Relaxed structures: Ga2AlP3

Biaxial strain was applied to Ga2AlP3 in the (110) plane. Positive strain is tensile. Indices refer to the conventional cell of the ordered crystal (I-4m2). On the cubic axes of the simpler crystal in which Al and Ga aren't told apart, (110) is of the type {100}. The atoms and the rest of the lattice relaxed, so that the only stress is the imposed one.

Ga2AlP3 (I-4m2), -1% biaxial strain in the (110) plane, relaxed in PBEsol (VASP):
{"group": "F222", "cell": {"a": 5.396, "b": 5.502, "c": 16.167}, "sites": [["Al", "4a", 0, 0, 0], ["Ga", "8g", 0, 0, 0.333], ["P", "4d", 0.25, 0.25, 0.75], ["P", "8h", 0.25, 0.25, 0.0837]]}

Ga2AlP3 (I-4m2), +1% biaxial strain in the (110) plane, relaxed in PBEsol (VASP):
{"group": "F222", "cell": {"a": 5.399, "b": 5.505, "c": 16.494}, "sites": [["Al", "4a", 0, 0, 0], ["Ga", "8g", 0, 0, 0.333], ["P", "4c", 0.25, 0.25, 0.25], ["P", "8h", 0.25, 0.25, 0.5837]]}

Ga2AlP3 (I-4m2), +2% biaxial strain in the (110) plane, relaxed in PBEsol (VASP):
{"group": "F222", "cell": {"a": 5.346, "b": 5.56, "c": 16.657}, "sites": [["Al", "4a", 0, 0, 0], ["Ga", "8g", 0, 0, 0.333], ["P", "4c", 0.25, 0.25, 0.25], ["P", "8h", 0.25, 0.25, 0.5837]]}

Ga2AlP3 (I-4m2), +2% biaxial strain in the (110) plane, other dimensions held, relaxed in PBEsol (VASP):
{"group": "F222", "cell": {"a": 5.451, "b": 5.56, "c": 16.657}, "sites": [["Al", "4a", 0, 0, 0], ["Ga", "8g", 0, 0, 0.333], ["P", "4c", 0.25, 0.25, 0.25], ["P", "8h", 0.25, 0.25, 0.5836]]}
